Relaxed structures: NiAu2Sb6

One point defect at a time was put into NiAu2Sb6: Au vacancy; Sb interstitial; Xe interstitial. The perfect cell has 27 atoms. Its lattice was held, and the atoms relaxed.

A neutral Au vacancy in NiAu2Sb6 (P-31m), 27-atom cell, relaxed in r2SCAN:
{"group": "R32", "cell": {"a": 11.886, "c": 16.394}, "sites": [["Au", "6c", 0, 0, 0.3362], ["Au", "9d", 0, 0.3254, 0], ["Ni", "9e", 0, 0.6685, 0.5], ["Sb", "18f", 0.0984, 0.2053, 0.1015], ["Sb", "18f", 0.1013, 0.2234, 0.436], ["Sb", "18f", 0.1018, 0.2185, 0.7668]]}

A neutral Au vacancy in NiAu2Sb6 (P-31m), 27-atom cell, relaxed in PBEsol:
{"group": "R32", "cell": {"a": 11.765, "c": 16.335}, "sites": [["Au", "6c", 0, 0, 0.1625], ["Au", "9e", 0, 0.3247, 0.5], ["Ni", "9d", 0, 0.6667, 0], ["Sb", "18f", 0.1002, 0.8994, 0.5964], ["Sb", "18f", 0.1004, 0.2168, 0.2664], ["Sb", "18f", 0.1024, 0.2245, 0.9355]]}

A neutral Sb interstitial in NiAu2Sb6 (P-31m), 27-atom cell, relaxed in r2SCAN:
{"group": "R-3m", "cell": {"a": 11.886, "c": 16.394}, "sites": [["Au", "18g", 0, 0.3367, 0.5], ["Ni", "3a", 0, 0, 0], ["Ni", "6c", 0, 0, 0.3341], ["Sb", "3b", 0, 0, 0.5], ["Sb", "18h", 0.0883, 0.5441, 0.2707], ["Sb", "18h", 0.102, 0.551, 0.9359], ["Sb", "18h", 0.1108, 0.2217, 0.9298]]}

A neutral Sb interstitial in NiAu2Sb6 (P-31m), 27-atom cell, relaxed in PBEsol:
{"group": "R-3m", "cell": {"a": 11.765, "c": 16.335}, "sites": [["Au", "18g", 0, 0.3354, 0.5], ["Ni", "3a", 0, 0, 0], ["Ni", "6c", 0, 0, 0.3345], ["Sb", "3b", 0, 0, 0.5], ["Sb", "18h", 0.0873, 0.5436, 0.2719], ["Sb", "18h", 0.1025, 0.5513, 0.9349], ["Sb", "18h", 0.11, 0.2199, 0.9278]]}

A neutral Xe interstitial in NiAu2Sb6 (P-31m), 27-atom cell, relaxed in r2SCAN:
{"group": "R-3m", "cell": {"a": 11.886, "c": 16.394}, "sites": [["Au", "18g", 0, 0.3325, 0.5], ["Ni", "3a", 0, 0, 0], ["Ni", "6c", 0, 0, 0.3192], ["Sb", "18h", 0.0742, 0.5371, 0.2822], ["Sb", "18h", 0.1001, 0.55, 0.9355], ["Sb", "18h", 0.1081, 0.2161, 0.9239], ["Xe", "3b", 0, 0, 0.5]]}

A neutral Xe interstitial in NiAu2Sb6 (P-31m), 27-atom cell, relaxed in PBEsol:
{"group": "R-3m", "cell": {"a": 11.765, "c": 16.335}, "sites": [["Au", "18g", 0, 0.3314, 0.5], ["Ni", "3a", 0, 0, 0], ["Ni", "6c", 0, 0, 0.3229], ["Sb", "18h", 0.0748, 0.5374, 0.2813], ["Sb", "18h", 0.1004, 0.5502, 0.9348], ["Sb", "18h", 0.1075, 0.215, 0.9231], ["Xe", "3b", 0, 0, 0.5]]}
